Triclinic FeZn4O5 from first principles

The starting structure is that of MgZn4O5 (P3m1), with Mg replaced by Fe.

Method
VASP relaxed the atoms and the lattice in PBE+U, with PBE PAW potentials (O, Fe_pv, Zn), a 520 eV cutoff, Gaussian smearing of 0.05 eV, U = 5.3 eV on Fe d and 8×8×1 k-points along the computed cell's own vectors. r2SCAN was run once at that geometry, with no U, from the same starting spins. The spins are collinear and spin–orbit coupling is left out, so no moment has an orbital part. An atom's moment is the part within a sphere round it, so the atoms' moments needn't add up to the cell's. In a test, such moments on V to Ni lay typically 0.2 to 0.4 μB from measured ordered moments. In a test, a search of spin orders like the one below ended with antiparallel spins for three in four known antiferromagnets, and with parallel ones for seven in eight ferromagnets.

Computing times, on virtual CPUs of a shared server
Method | k-points | Work | Runs | Total CPU time
PBE+U (VASP) | 8×8×1 | 1 cell of 20 atoms, relaxed | 16 | 14 h
r2SCAN (VASP) | 8×8×1 | 1 cell of 20 atoms, fixed geometry | 1 | 7.5 h
A total includes any relaxation, mostly from another method's geometry, and further runs for band edges, spin states, other properties or references, whose cells and meshes can differ.

The PBE+U formation energy is against the pure elements, each relaxed by the same method but with no U on Fe. It includes the fitted corrections of Wang et al. (2021) that the Materials Project uses: −0.687 eV for each O and −2.256 eV for each Fe. In a test on known compounds, such values lay typically 0.05 eV per atom from measured enthalpies, and over 0.18 in one case of ten. It doesn't show whether the crystal is stable against other compounds.

Structure
The crystal is triclinic, P1 (No. 1), with a = 3.302 Å, b = 3.302 Å, c = 26.616 Å, α = 89.6°, β = 89.5°, γ = 60.3°. These and the sites are of the conventional cell, and the computed one has 20 atoms.

Element | Site | Position | Spin moment in PBE+U (μB) | Spin moment in r2SCAN (μB)
O | 1a | 0.9762, 0.0023, 0.8976 | 0.00 | 0.00
O | 1a | 0.9843, 0.0100, 0.6992 | 0.00 | 0.00
O | 1a | 0.9944, 0.0163, 0.5008 | 0.00 | 0.00
O | 1a | 0.0052, 0.0225, 0.3027 | 0.08 | 0.23
O | 1a | 0.0376, 0.9642, 0.1003 | 0.08 | 0.23
O | 1a | 0.6458, 0.6714, 0.7984 | 0.00 | 0.00
O | 1a | 0.6552, 0.6782, 0.6000 | 0.00 | 0.00
O | 1a | 0.6651, 0.6850, 0.4016 | 0.00 | 0.01
O | 1a | 0.7007, 0.6229, 0.1995 | 0.02 | 0.07
O | 1a | 0.6353, 0.6650, 0.9971 | 0.02 | 0.07
Fe | 1a | 0.6732, 0.6881, 0.2766 | 3.72 | 3.72
Fe | 1a | 0.7039, 0.6310, 0.0742 | 3.72 | 3.73
Zn | 1a | 0.9707, 0.0000, 0.9731 | 0.01 | 0.01
Zn | 1a | 0.9809, 0.0066, 0.7747 | 0.00 | 0.00
Zn | 1a | 0.9903, 0.0136, 0.5763 | 0.00 | 0.00
Zn | 1a | 0.0003, 0.0199, 0.3779 | 0.01 | 0.01
Zn | 1a | 0.0361, 0.9583, 0.1754 | 0.01 | 0.01
Zn | 1a | 0.6431, 0.6691, 0.8739 | 0.00 | 0.00
Zn | 1a | 0.6511, 0.6769, 0.6755 | 0.00 | 0.00
Zn | 1a | 0.6613, 0.6831, 0.4771 | 0.00 | 0.00

Results
Net spin moment of the 20-atom cell: PBE+U gives 8.01 μB, r2SCAN gives 8.28 μB
Formation energy: PBE+U gives −1.704 eV/atom
Volume: PBE+U gives 12.60 Å³ per atom

In PBE+U the state given has parallel spins, and a gap at the computed k-points. Its spins started with sizes of 5 μB on Fe. The crystal was first relaxed from a start with parallel spins, and one other pattern of signs was then tried at that geometry. The first state was taken further. The other had antiparallel spins that cancel, and lay within 1 meV per atom of Fe of it, above or below. So small a difference leaves the true order open. While the symmetry was kept, the lowest of these states had partly filled d levels and no gap. So it was relaxed again with no symmetry, which lets the d orbitals fill otherwise. That lowered it by 63 meV per atom, and gave the structure and values here. The orders weren't compared again. Any distortions of under 0.02 Å were then averaged out. The crystal started in the space group P3m1 and ended in P1. That change may belong to this one state at 0 K, and need not be seen in a sample.